AgCSe3 (R-3c)

AgCSe3 was built from AgCO3 (R-3c) by replacing O by Se.

Method
r2SCAN: meta-GGA DFT (VASP), gave the structure
HSE06: hybrid DFT (VASP), at the r2SCAN geometry
PBEsol: plane-wave DFT (VASP), relaxed for itself
MACE-MPA-0: machine-learned potential, relaxed for itself

Computing times, on virtual CPUs of a shared AMD EPYC server
Method | k-points | One run
r2SCAN (VASP) | 6×6×6 | not given
r2SCAN (GPAW) | 6×6×6 | 7.7 min on 8 CPUs
PBEsol (VASP) | 6×6×6 | not given
v2-sregTM (VASP) | 6×6×6 | not given
r2SCAN+rVV10 (VASP) | 6×6×6 | not given
HSE06 (VASP) | 6×6×6 | not given
MACE-MPA-0 | n/a | under 1 s on 1 CPU
One run is the wall time to compute the 10-atom cell from scratch, at fixed geometry with those k-points, plus any analysis of its bands, orbitals and charges, which differs between methods. HSE06 (VASP) takes its exact exchange from every second k-point along each axis.

A machine-learned potential finds that this structure, once disturbed, distorts and gains at least 34 meV per atom. The formation energy's elemental references include diamond-cubic C. HSE06 tends to make a metal's bands too wide and its moments too large, so a GGA is often nearer to measurement. The density of states is a broadened average over interpolated bands, and can be 20% or more from the value at the Fermi level itself.

Structure
The crystal is trigonal (R-3c). Its primitive cell in extended XYZ format, in Å:
10
Lattice="3.0882 1.783 6.758 -3.0882 1.783 6.758 0 -3.566 6.758" pbc="T T T"
C 0 0 15.205
C 0 0 5.068
Se -1.242 -1.783 8.447
Se 1.242 1.783 11.826
Se 2.165 -0.184 8.447
Se -2.165 0.184 11.826
Se -0.923 1.967 8.447
Se 0.923 -1.967 11.826
Ag 0 0 10.137
Ag 0 0 0

Properties
Formation energy (eV/atom): r2SCAN gives 0.366, PBEsol gives 0.426, MACE-MPA-0 gives 0.347
Volume per atom (Å³): r2SCAN gives 22.33, PBEsol gives 21.35, MACE-MPA-0 gives 23.32
Density of states at E_F (states/eV per atom): r2SCAN gives 0.40, HSE06 gives 0.31, PBEsol gives 0.40

It has no band gap in r2SCAN, and the states at the Fermi level are mainly Se p and Ag d. It has none in HSE06 either.

Stability
At 0 K, MACE-MPA-0 finds almost no stiffness against one strain. In r2SCAN it is unstable against its elements.